NiAgCu2In2 (P3m1)

The starting structure is that of Cu2In (P6_3/mmc), with 1/4 of the Cu replaced by Ag and 1/4 of the Cu replaced by Ni in one ordered arrangement.

The geometry is from r2SCAN (our DFT code, 500 eV cutoff) under symmetry constraints. Values from the hybrid HSE06 (our DFT code), PBEsol (our DFT code) and the machine-learned potential PET-OMat-S follow a separate relaxation.

Computing times, on virtual CPUs of a shared AMD EPYC server
Method | k-points | One run
r2SCAN (our DFT code) | 10×10×7 | 82 s on 1 CPU
PBEsol (our DFT code) | 10×10×7 | 46 s on 1 CPU
r2SCAN (our DFT code, second run) | 10×10×7 | 41 s on 1 CPU
rMS-RPBEl (VASP) | 10×10×7 | not given
HSEsol (our DFT code) | 8×8×6 | 58 s on 6 CPUs
HSE06 (our DFT code) | 8×8×6 | 2 min on 6 CPUs
PET-OMat-S | n/a | under 1 s on 1 CPU
PBEsol+DMFT (w2dynamics) | 10×10×8 | not given
One run is the wall time to compute the 6-atom cell from scratch, at fixed geometry with those k-points, plus any analysis of its bands, orbitals and charges, which differs between methods. DMFT's k-points and times are for primitive cells, which can have fewer atoms, and one run covers its bands and all the iterations of its loop.

The properties listed below are for a state with no moment on Ni. HSE06 tends to make a metal's bands too wide and its moments too large, so a GGA is often nearer to measurement. The density of states is a broadened average over interpolated bands, and can be 20% or more from the value at the Fermi level itself.

The crystal is trigonal, P3m1 (No. 156), with a = 4.413 Å, c = 5.457 Å. Its sites are Ni 1b (1/3, 2/3, 0.791); Cu 1a (0, 0, 0.514), 1c (2/3, 1/3, 0.188); Ag 1a (0, 0, 0.009); In 1c (2/3, 1/3, 0.698), 1b (1/3, 2/3, 0.300).

At 0 K, PBEsol finds no imaginary vibration at the zone centre, though PET-OMat-S finds a vibration that is very soft or unstable.

Property | Method and value
Formation energy (eV/atom) | r2SCAN gives 0.006, HSE06 gives −0.061, PBEsol gives −0.008, PET-OMat-S gives 0.013
Volume per atom (Å³) | r2SCAN gives 15.34, HSE06 gives 15.60, PBEsol gives 15.06, PET-OMat-S gives 15.78
Bulk modulus (GPa) | r2SCAN gives 117, HSE06 gives 107, PBEsol gives 123, PET-OMat-S gives 101
Density of states at E_F (states/eV per atom) | r2SCAN gives 0.29, HSE06 gives 0.25, PBEsol gives 0.30
Shear modulus (GPa) | r2SCAN gives 39, HSE06 gives 32, PBEsol gives 39, PET-OMat-S gives 29
Debye temperature from elasticity (K) | r2SCAN gives 274, HSE06 gives 249, PBEsol gives 275, PET-OMat-S gives 237

It has no band gap in r2SCAN. It has none in HSEsol or HSE06 either. BLYP in the program VASP disagrees on the volume per atom, giving 17.22 Å³. Dynamical mean-field theory (PBEsol+DMFT in w2dynamics; U = 8.5 eV and J = 0.93 eV on Ni d) describes the paramagnet at 600 K. Such results depend on U and J. The paramagnet is a Fermi liquid. It has a mass enhancement of 1.2 and no large unscreened d moment.